Crystal record: In2Ga2Al3Sb7 (R3m)

This crystal was modelled from In2Ga2Al3P7 (R3m; itself made from InP by substitution) by replacing P by Sb.

How was it computed?
The geometry is from r2SCAN (our DFT code, 500 eV cutoff) under symmetry constraints. Single-point runs followed with the hybrid HSE06 (our DFT code).

Computing times, on virtual CPUs of a shared AMD EPYC server
Method | k-points | One run
r2SCAN (our DFT code) | 6×6×6 | 2.7 min on 1 CPU
r2SCAN+rVV10 (our DFT code) | 6×6×6 | 56 s on 2 CPUs
OFR2 (VASP) | 6×6×6 | not given
HSE06 (our DFT code) | 3×3×3 | 89 s on 2 CPUs
PBE0-1/3+SOC (our DFT code) | 3×3×3 | 5.8 min on 8 CPUs
One run is the wall time to compute the 14-atom cell from scratch, at fixed geometry with those k-points, plus any analysis of its bands, orbitals and charges, which differs between methods.

Spin-orbit coupling is left out of the properties listed below, though the crystal holds Sb. For the thermal conductivity, force constants were fitted to randomly displaced supercells, with k-meshes of their own, for the phonons' Boltzmann equation with three-phonon, four-phonon and isotope scattering. The crystal is perfect, ordered and at its 0 K volume, and conduction and scattering by electrons are left out. With r2SCAN or PBEsol, half of about 90 measured crystals came within a fifth and nine in ten within a factor of 2, not counting the softest and most anharmonic, for which no value is given. Where a gap was too narrow for Born charges, long-range dipole forces are left out, which in tests changed a value by up to about 10%. A random alloy can conduct several times less than an ordered one, and tens of times less if its masses differ widely. A learned potential lacks long-range dipole forces, and is typically 10 to 25% from DFT.

What does the calculation predict?
Property | Method and value
Band gap (eV) | r2SCAN gives 0.22, HSE06 gives 0.59
Formation energy (eV/atom) | r2SCAN gives −0.231
Volume per atom (Å³) | r2SCAN gives 30.88
Mean lattice thermal conductivity at 300 K (W/(m K)) | r2SCAN gives 14.8

The r2SCAN gap is so narrow that the bands may be crossed or inverted. PBE0-1/3 typically makes a semiconductor's gap 1.1 eV too wide. The hybrid PBE0-1/3+SOC in our DFT code disagrees on the band gap, giving 1.45 eV. The machine-learned potential PET-OMat-S disagrees on the mean lattice thermal conductivity at 300 K, giving 8.9 W/(m K).

What is known of its stability?
At 0 K, r2SCAN finds no imaginary vibration at the zone centre.

Where are the atoms?
data_In2Ga2Al3Sb7
_symmetry_space_group_name_H-M 'R3m'
_symmetry_Int_Tables_number 160
_cell_length_a 4.435
_cell_length_b 4.435
_cell_length_c 76.156
_cell_angle_alpha 90
_cell_angle_beta 90
_cell_angle_gamma 120
loop_
_atom_site_label
_atom_site_fract_x
_atom_site_fract_y
_atom_site_fract_z
Al1 0 0 0.0004
Al2 0 0 0.7136
Al3 0 0 0.4267
Sb1 0 0 0.0356
Sb2 0 0 0.7487
Sb3 0 0 0.4616
Sb4 0 0 0.1794
Sb5 0 0 0.892
Sb6 0 0 0.6097
Sb7 0 0 0.3226
Ga1 0 0 0.8572
Ga2 0 0 0.2876
In1 0 0 0.1423
In2 0 0 0.5726